Relaxed structures: VTaO4

Biaxial strain was applied to VTaO4 in the (110) plane. Positive strain is tensile. The atoms and the rest of the lattice relaxed, so that the only stress is the imposed one.

VTaO4 (I-4m2), spin-polarized, relaxed in LAK (VASP):
{"group": "I-4m2", "cell": {"a": 3.912, "c": 9.771}, "sites": [["O", "4e", 0, 0, 0.2165], ["O", "4f", 0, 0.5, 0.5442], ["Ta", "2d", 0, 0.5, 0.75], ["V", "2a", 0, 0, 0]]}

VTaO4 (I-4m2), -1% biaxial strain in the (110) plane, spin-polarized, relaxed in PBEsol (VASP):
{"group": "F222", "cell": {"a": 5.422, "b": 5.537, "c": 9.56}, "sites": [["O", "8g", 0, 0, 0.2142], ["O", "8h", 0.25, 0.25, 0.0414], ["Ta", "4c", 0.25, 0.25, 0.25], ["V", "4a", 0, 0, 0]]}

VTaO4 (I-4m2), -1% biaxial strain in the (110) plane, spin-polarized, relaxed in LAK (VASP):
{"group": "F222", "cell": {"a": 5.478, "b": 5.586, "c": 9.669}, "sites": [["O", "8g", 0, 0, 0.2176], ["O", "8h", 0.25, 0.25, 0.0427], ["Ta", "4c", 0.25, 0.25, 0.25], ["V", "4a", 0, 0, 0]]}

VTaO4 (I-4m2), -2% biaxial strain in the (110) plane, spin-polarized, relaxed in PBEsol (VASP):
{"group": "F222", "cell": {"a": 5.368, "b": 5.595, "c": 9.463}, "sites": [["O", "8g", 0, 0, 0.2154], ["O", "8h", 0.25, 0.25, 0.0394], ["Ta", "4c", 0.25, 0.25, 0.25], ["V", "4a", 0, 0, 0]]}

VTaO4 (I-4m2), -2% biaxial strain in the (110) plane, spin-polarized, relaxed in LAK (VASP):
{"group": "F222", "cell": {"a": 5.422, "b": 5.642, "c": 9.571}, "sites": [["O", "8g", 0, 0, 0.2186], ["O", "8h", 0.25, 0.25, 0.0412], ["Ta", "4c", 0.25, 0.25, 0.25], ["V", "4a", 0, 0, 0]]}

VTaO4 (I-4m2), -3% biaxial strain in the (110) plane, spin-polarized, relaxed in PBEsol (VASP):
{"group": "F222", "cell": {"a": 5.313, "b": 5.652, "c": 9.367}, "sites": [["O", "8g", 0, 0, 0.2167], ["O", "8h", 0.25, 0.25, 0.0372], ["Ta", "4c", 0.25, 0.25, 0.25], ["V", "4a", 0, 0, 0]]}

VTaO4 (I-4m2), -3% biaxial strain in the (110) plane, spin-polarized, relaxed in LAK (VASP):
{"group": "F222", "cell": {"a": 5.367, "b": 5.699, "c": 9.473}, "sites": [["O", "8g", 0, 0, 0.2198], ["O", "8h", 0.25, 0.25, 0.0395], ["Ta", "4c", 0.25, 0.25, 0.25], ["V", "4a", 0, 0, 0]]}

VTaO4 (I-4m2), -3% biaxial strain in the (110) plane, other dimensions held, spin-polarized, relaxed in PBEsol (VASP):
{"group": "F222", "cell": {"a": 5.313, "b": 5.477, "c": 9.367}, "sites": [["O", "8g", 0, 0, 0.2152], ["O", "8h", 0.25, 0.25, 0.0367], ["Ta", "4c", 0.25, 0.25, 0.25], ["V", "4a", 0, 0, 0]]}

VTaO4 (I-4m2), -3% biaxial strain in the (110) plane, other dimensions held, spin-polarized, relaxed in LAK (VASP):
{"group": "F222", "cell": {"a": 5.367, "b": 5.533, "c": 9.473}, "sites": [["O", "8g", 0, 0, 0.2187], ["O", "8h", 0.25, 0.25, 0.0393], ["Ta", "4c", 0.25, 0.25, 0.25], ["V", "4a", 0, 0, 0]]}
